Relaxed structures: Co4Ga3Sn

In Co4Ga3Sn, every Sn atom was replaced by Al, Ge or Pb. Each began in the structure of Co4Ga3Sn, and the atoms and the lattice relaxed within its symmetry.

Co4Ga3Sn (R-3m), spin-polarized, relaxed in PBEsol:
{"group": "R-3m", "cell": {"a": 4.093, "c": 20.436}, "sites": [["Co", "6c", 0, 0, 0.1194], ["Co", "6c", 0, 0, 0.373], ["Ga", "3a", 0, 0, 0], ["Ga", "6c", 0, 0, 0.254], ["Sn", "3b", 0, 0, 0.5]]}

Co4Ga3Sn (R-3m), spin-polarized, relaxed in HSE06 (doubtful):
{"group": "R-3m", "cell": {"a": 4.156, "c": 20.602}, "sites": [["Co", "6c", 0, 0, 0.1217], ["Co", "6c", 0, 0, 0.3738], ["Ga", "3a", 0, 0, 0], ["Ga", "6c", 0, 0, 0.2544], ["Sn", "3b", 0, 0, 0.5]]}

Co4Ga3Al (R-3m), relaxed in PBEsol:
{"group": "R-3m", "cell": {"a": 4.01, "c": 19.638}, "sites": [["Al", "3b", 0, 0, 0.5], ["Co", "6c", 0, 0, 0.1246], ["Co", "6c", 0, 0, 0.3746], ["Ga", "3a", 0, 0, 0], ["Ga", "6c", 0, 0, 0.2487]]}

Co4Ga3Al (R-3m), relaxed in HSE06:
{"group": "R-3m", "cell": {"a": 4.003, "c": 19.622}, "sites": [["Al", "3b", 0, 0, 0.5], ["Co", "6c", 0, 0, 0.1252], ["Co", "6c", 0, 0, 0.3753], ["Ga", "3a", 0, 0, 0], ["Ga", "6c", 0, 0, 0.249]]}

Co4Ga3Ge (R-3m), spin-polarized, relaxed in PBEsol:
{"group": "R-3m", "cell": {"a": 4.026, "c": 19.729}, "sites": [["Co", "6c", 0, 0, 0.1276], ["Co", "6c", 0, 0, 0.3778], ["Ga", "3a", 0, 0, 0], ["Ga", "6c", 0, 0, 0.2528], ["Ge", "3b", 0, 0, 0.5]]}

Co4Ga3Ge (R-3m), spin-polarized, relaxed in HSE06 (doubtful):
{"group": "R-3m", "cell": {"a": 4.06, "c": 19.868}, "sites": [["Co", "6c", 0, 0, 0.1272], ["Co", "6c", 0, 0, 0.3773], ["Ga", "3a", 0, 0, 0], ["Ga", "6c", 0, 0, 0.2524], ["Ge", "3b", 0, 0, 0.5]]}

Co4Ga3Pb (R-3m), relaxed in PBEsol (doubtful: two programs disagree under PBEsol):
{"group": "R-3m", "cell": {"a": 3.992, "c": 22.786}, "sites": [["Co", "6c", 0, 0, 0.1049], ["Co", "6c", 0, 0, 0.3709], ["Ga", "3a", 0, 0, 0], ["Ga", "6c", 0, 0, 0.261], ["Pb", "3b", 0, 0, 0.5]]}

Co4Ga3Pb (R-3m), relaxed in HSE06:
{"group": "R-3m", "cell": {"a": 3.978, "c": 22.885}, "sites": [["Co", "6c", 0, 0, 0.1054], ["Co", "6c", 0, 0, 0.3693], ["Ga", "3a", 0, 0, 0], ["Ga", "6c", 0, 0, 0.2602], ["Pb", "3b", 0, 0, 0.5]]}

Co4Ga3Ge (R-3m), held on the lattice of Co4Ga3Sn, spin-polarized, relaxed in r2SCAN:
{"group": "R-3m", "cell": {"a": 4.12, "c": 20.455}, "sites": [["Co", "6c", 0, 0, 0.1278], ["Co", "6c", 0, 0, 0.3776], ["Ga", "3a", 0, 0, 0], ["Ga", "6c", 0, 0, 0.2529], ["Ge", "3b", 0, 0, 0.5]]}

Co4Ga3Ge (R-3m), held on the lattice of Co4Ga3Sn, spin-polarized, relaxed in PBEsol:
{"group": "R-3m", "cell": {"a": 4.094, "c": 20.434}, "sites": [["Co", "6c", 0, 0, 0.1282], ["Co", "6c", 0, 0, 0.3782], ["Ga", "3a", 0, 0, 0], ["Ga", "6c", 0, 0, 0.2532], ["Ge", "3b", 0, 0, 0.5]]}

Co4Ga3Ge (R-3m), held on the lattice of Co4Ga3Sn, spin-polarized, relaxed in HSE06 (doubtful):
{"group": "R-3m", "cell": {"a": 4.155, "c": 20.604}, "sites": [["Co", "6c", 0, 0, 0.1272], ["Co", "6c", 0, 0, 0.3772], ["Ga", "3a", 0, 0, 0], ["Ga", "6c", 0, 0, 0.2518], ["Ge", "3b", 0, 0, 0.5]]}
